Relaxed structures: TiNb2Mo4

One point defect at a time was put into TiNb2Mo4: Ti vacancy; Nb-on-Ti antisite. The perfect cell has 28 atoms. Its lattice was held, and the atoms relaxed.

TiNb2Mo4 (Cm), relaxed in PBEsol:
{"group": "Cm", "cell": {"a": 4.514, "b": 3.168, "c": 15.8, "beta": 98.21}, "sites": [["Mo", "2a", 0.0003, 0, 0.0006], ["Mo", "2a", 0.217, 0.5, 0.4338], ["Mo", "2a", 0.2862, 0, 0.5722], ["Mo", "2a", 0.3553, 0.5, 0.7107], ["Nb", "2a", 0.1445, 0, 0.2888], ["Nb", "2a", 0.4281, 0, 0.8563], ["Ti", "2a", 0.0688, 0.5, 0.1377]]}

A neutral Ti vacancy in TiNb2Mo4 (Cm), 28-atom cell, relaxed in PBEsol:
27
Lattice="-3.1675 4.5143 0 -3.1675 -4.5143 0 0 -2.2572 15.6377" pbc="T T T"
Nb -3.167 -2.257 2.221
Nb -1.584 0.001 2.217
Nb -3.168 2.257 2.221
Nb -4.751 0 2.253
Mo -3.169 -4.515 4.517
Mo -4.751 -2.261 4.523
Mo -1.584 -2.254 4.518
Mo -3.166 0 4.517
Mo -3.167 -2.257 6.694
Mo -4.751 0.007 6.69
Mo -1.584 -0.008 6.693
Mo -3.168 2.257 6.694
Mo -3.168 -4.515 8.87
Mo -4.751 -2.257 8.852
Mo -1.584 -2.258 8.881
Mo -3.167 -0.001 8.87
Nb -4.751 -0.06 11.123
Nb -1.584 0.057 11.116
Nb -3.114 -2.258 11.172
Nb -3.221 2.256 11.172
Ti -3.169 -4.513 13.511
Ti -4.751 -2.255 13.489
Ti -3.166 0.001 13.511
Mo -4.751 -4.496 15.627
Mo -3.14 -2.256 15.569
Mo -0.028 -2.256 15.569
Mo -4.751 -0.016 15.63

A neutral Nb-on-Ti antisite in TiNb2Mo4 (Cm), 28-atom cell, relaxed in PBEsol:
28
Lattice="-3.1675 4.5143 0 -3.1675 -4.5143 0 0 -2.2572 15.6377" pbc="T T T"
Mo -4.751 -2.237 0.011
Mo -4.751 2.237 0.011
Nb -3.167 -2.257 2.254
Nb -4.751 0 2.265
Nb -1.584 0.001 2.251
Nb -3.168 2.257 2.254
Mo -3.167 -4.514 4.527
Mo -4.751 -2.26 4.526
Mo -1.584 -2.253 4.525
Mo -3.168 0 4.527
Mo -3.168 -2.257 6.688
Mo -4.751 0.001 6.689
Mo -1.584 -0.001 6.691
Mo -3.167 2.257 6.688
Mo -3.167 -4.515 8.847
Mo -3.168 0 8.847
Mo -4.751 -2.256 8.851
Mo -1.584 -2.259 8.853
Nb -3.165 -2.257 11.117
Nb -4.751 -0.008 11.109
Nb -1.584 0.007 11.105
Nb -3.17 2.257 11.117
Ti -3.167 -4.514 13.491
Ti -4.751 -2.257 13.473
Nb -1.584 -2.257 13.456
Ti -3.168 0.001 13.491
Mo -3.166 -2.257 15.632
Mo -0.002 -2.257 15.632
